Crystal record: RhNi2Pt2 (C2/m)

RhNi2Pt2 was derived from RhNi4 (I4/m) by replacing 50% of the Ni by Pt in an ordered pattern.

Method
We optimised the atoms and lattice with plane-wave r2SCAN in VASP, keeping the symmetry. We then ran MVS (VASP) on the result. For comparison we relaxed it with PBEsol (VASP) and the machine-learned potential MACE-MPA-0.

Computing times, on virtual CPUs of a shared Intel Xeon server
Method | k-points | One run
r2SCAN (VASP) | 13×13×13 | not given
r2SCAN (GPAW) | 13×13×13 | 74 min on 8 CPUs
PBEsol (VASP) | 13×13×13 | not given
MVS (VASP) | 13×13×13 | not given
MACE-MPA-0 | n/a | under 1 s on 1 CPU
PBEsol+DMFT (w2dynamics) | 10×10×10 | not given
One run is the wall time to compute the 5-atom cell from scratch, at fixed geometry with those k-points, plus any analysis of its bands, orbitals and charges, which differs between methods. DMFT's k-points and times are for primitive cells, which can have fewer atoms, and one run covers its bands and all the iterations of its loop.

r2SCAN tends to overstate a metal's moments. MVS is the meta-GGA “made very simple”, a forerunner of SCAN. The density of states is a broadened average over interpolated bands, and can be 20% or more from the value at the Fermi level itself. The spins were started parallel, and another order may lie lower. A review of the runs doubts the density of states, as the average over energy may be far from the value at the Fermi level itself, and can even change the other way.

Properties
Property | r2SCAN | PBEsol | MACE-MPA-0 | MVS
Formation energy (eV/atom) | −0.069 | −0.031 | −0.041 | n/a
Spin moment per atom (μB) | 0.68 | 0.40 | n/a | 0.76
Volume per atom (Å³) | 13.37 | 13.00 | 13.69 | n/a
Bulk modulus (GPa) | n/a | n/a | 229 | n/a
Density of states within 0.4 eV of E_F (states/eV per atom) | 1.09 | 1.58 | n/a | 1.06

It has no band gap in r2SCAN, and the states at the Fermi level are mainly Ni d, Pt d and Rh d. Dynamical mean-field theory (PBEsol+DMFT in w2dynamics; U = 8.5 eV and J = 0.93 eV on Ni d; U = 4.5 eV and J = 0.67 eV on Rh d) describes the paramagnet at 600 K. Such results depend on U and J. The paramagnet is a Fermi liquid. It has a mass enhancement of 1.5 and no large unscreened d moment.

Stability
At 0 K, MACE-MPA-0 finds no imaginary vibration in a supercell of 40 atoms.

Structure
data_RhNi2Pt2
_symmetry_space_group_name_H-M 'C2/m'
_symmetry_Int_Tables_number 12
_cell_length_a 8.333
_cell_length_b 3.783
_cell_length_c 5.875
_cell_angle_alpha 90
_cell_angle_beta 133.8
_cell_angle_gamma 90
loop_
_atom_site_label
_atom_site_fract_x
_atom_site_fract_y
_atom_site_fract_z
Pt1 0.2029 0 0.6131
Ni1 0.3997 0 0.202
Rh1 0 0 0